Relaxed structures: Al2S3

In Al2S3, one S atom in 18 was replaced by Cl, Se or I. All runs used one cell of 30 atoms, in which the atoms and the lattice relaxed.

Cl substituting for S in Al2S3 (R-3c), 1 in 18, relaxed in PBE (GPAW):
{"group": "C2", "cell": {"a": 10.527, "b": 6.111, "c": 16.634, "beta": 90.43}, "sites": [["Al", "4c", 0.0012, 0.3351, 0.5974], ["Al", "4c", 0.0073, 0.3476, 0.895], ["Al", "4c", 0.1651, 0.8341, 0.2382], ["Al", "4c", 0.1656, 0.8361, 0.4331], ["Al", "4c", 0.1696, 0.8374, 0.7311], ["Al", "4c", 0.1787, 0.8166, 0.9251], ["Cl", "2a", 0, 0.999, 0], ["S", "2b", 0, 0.6415, 0.5], ["S", "4c", 0.0116, 0.9886, 0.3347], ["S", "4c", 0.0182, 0.6841, 0.8308], ["S", "4c", 0.1526, 0.4786, 0.9997], ["S", "4c", 0.1533, 0.1827, 0.5], ["S", "4c", 0.1649, 0.5292, 0.3346], ["S", "4c", 0.1706, 0.1806, 0.1691], ["S", "4c", 0.1707, 0.1397, 0.8333], ["S", "4c", 0.1819, 0.4894, 0.6657]]}

Se substituting for S in Al2S3 (R-3c), 1 in 18, relaxed in PBE (GPAW):
{"group": "C2", "cell": {"a": 10.571, "b": 6.099, "c": 16.525, "beta": 90.32}, "sites": [["Al", "4c", 0.001, 0.6672, 0.0983], ["Al", "4c", 0.0034, 0.6711, 0.3991], ["Al", "4c", 0.1652, 0.1657, 0.736], ["Al", "4c", 0.1661, 0.1674, 0.9325], ["Al", "4c", 0.1686, 0.1682, 0.2333], ["Al", "4c", 0.1747, 0.1588, 0.4296], ["S", "2a", 0, 0.973, 0], ["S", "4c", 0.0127, 0.3201, 0.834], ["S", "4c", 0.0166, 0.014, 0.3314], ["S", "4c", 0.1521, 0.819, 0.5001], ["S", "4c", 0.1527, 0.5146, 0], ["S", "4c", 0.1654, 0.8617, 0.8345], ["S", "4c", 0.17, 0.4726, 0.3322], ["S", "4c", 0.1774, 0.5153, 0.6691], ["S", "4c", 0.182, 0.8203, 0.1657], ["Se", "2b", 0, 0.3547, 0.5]]}

I substituting for S in Al2S3 (R-3c), 1 in 18, relaxed in PBE (GPAW):
{"group": "C2", "cell": {"a": 10.63, "b": 6.142, "c": 16.857, "beta": 92.35}, "sites": [["Al", "4c", 0.007, 0.3374, 0.5962], ["Al", "4c", 0.0332, 0.3409, 0.8865], ["Al", "4c", 0.1501, 0.8346, 0.242], ["Al", "4c", 0.1623, 0.8383, 0.4343], ["Al", "4c", 0.1826, 0.84, 0.7274], ["Al", "4c", 0.2035, 0.801, 0.9203], ["I", "2a", 0, 0.9944, 0], ["S", "2b", 0, 0.6433, 0.5], ["S", "4c", 0.0026, 0.9903, 0.3373], ["S", "4c", 0.0374, 0.6813, 0.8244], ["S", "4c", 0.1527, 0.1854, 0.4998], ["S", "4c", 0.1528, 0.1862, 0.1764], ["S", "4c", 0.1558, 0.4854, 0.9939], ["S", "4c", 0.1558, 0.5324, 0.338], ["S", "4c", 0.1916, 0.4906, 0.6625], ["S", "4c", 0.1934, 0.1375, 0.8292]]}
